HfTi2SiO8 (C2/m)

The starting structure is that of TiO2 (P4_2/mnm), with 1/4 of the Ti replaced by Hf and 1/4 of the Ti replaced by Si in one ordered arrangement.

How was it computed?
PBE: plane-wave DFT (VASP), gave the structure
mBJ: DFT with a model potential (VASP), at the PBE geometry
MACE-MPA-0: machine-learned potential, relaxed for itself

Computing times, on virtual CPUs of a shared server
Method | k-points | One run
PBE (VASP) | 5×5×6 | 2.8 min on 1 CPU
mBJ (VASP) | 5×5×6 | 7.9 min on 2 CPUs
MACE-MPA-0 | n/a | under 1 s on 1 CPU
One run is the wall time to compute the 12-atom cell from scratch, at fixed geometry with those k-points, plus any analysis of its bands, orbitals and charges, which differs between methods.

A machine-learned potential finds that this structure, once disturbed, distorts and gains at least 8 meV per atom.

Where are the atoms?
The crystal is monoclinic (C2/m). Its primitive cell in extended XYZ format, in Å:
12
Lattice="-5.4296 0 0 -2.13 4.9943 0 -0.072 0.0475 -4.618" pbc="T T T"
O -2.727 1.802 -3.067
O -2.133 3.432 -0.871
O -5.499 1.61 -3.747
O -1.175 0.776 -1.311
O -6.456 4.265 -3.307
O -3.993 0.615 -0.871
O -3.638 4.426 -3.747
O -4.904 3.24 -1.551
Si 0 0 0
Ti -1.101 2.521 -2.309
Ti -2.751 0.024 -2.309
Hf -3.78 2.497 0

What does the calculation predict?
Property | Method and value
Band gap (eV) | PBE gives 1.78, mBJ gives 2.84
Formation energy (eV/atom) | PBE gives −2.999, MACE-MPA-0 gives −3.157
Volume per atom (Å³) | PBE gives 10.44, MACE-MPA-0 gives 10.39
Bulk modulus (GPa) | MACE-MPA-0 gives 215
Harmonic-mean hole mass (m_e) | PBE gives 2.50, mBJ gives 2.69

In PBE the gap is nearly direct; the valence edge is mainly O p; the conduction edge is mainly Ti d.

What is known of its stability?
At 0 K, MACE-MPA-0 finds it unstable, with imaginary vibration at the zone centre (down to 163i cm⁻¹).